Computed properties of CdPbCSe (Pmm2)

CdPbCSe was derived from CdSnCSe (Pmm2; itself made from ZnSnP2 by substitution) by replacing Sn by Pb.

Method
The geometry is from PBE (VASP, 520 eV cutoff) under symmetry constraints. Values from the machine-learned potential SevenNet-l3i5 follow a separate relaxation.

Computing times, on virtual CPUs of a shared server
Method | k-points | One run
PBE (VASP) | 10×11×7 | 2.2 min on 1 CPU
rSCAN (VASP) | 10×11×7 | 4 min on 2 CPUs
SevenNet-l3i5 | n/a | under 1 s on 1 CPU
One run is the wall time to compute the 4-atom cell from scratch, at fixed geometry with those k-points, plus any analysis of its bands, orbitals and charges, which differs between methods.

The density of states is a broadened average over interpolated bands, and can be 20% or more from the value at the Fermi level itself. The orbitals' densities at the program's own Fermi level add up to more than the PBE density of states. Two such values in three are over 10% too low, and some by half. The formation energy's elemental references include diamond-cubic C.

Properties
Property | PBE | SevenNet-l3i5
Formation energy (eV/atom) | 0.582 | 0.548
Volume per atom (Å³) | 24.46 | 24.40
Bulk modulus (GPa) | n/a | 61
Density of states at E_F (states/eV per atom) | 0.03 | n/a

It has no band gap in PBE, and the states at the Fermi level are mainly C p and Se p.

Stability
At 0 K, SevenNet-l3i5 finds no imaginary vibration in a supercell of 32 atoms. In PBE it is unstable against its elements.

Structure
{"space_group": "Pmm2 (No. 25)", "abc_angstrom": [3.931, 4.148, 5.999], "angles": [90, 90, 90], "sites": [["C", "1b", 0, 0.5, 0.2379], ["Se", "1c", 0.5, 0, 0.7516], ["Cd", "1a", 0, 0, 0.0733], ["Pb", "1d", 0.5, 0.5, 0.4373]]}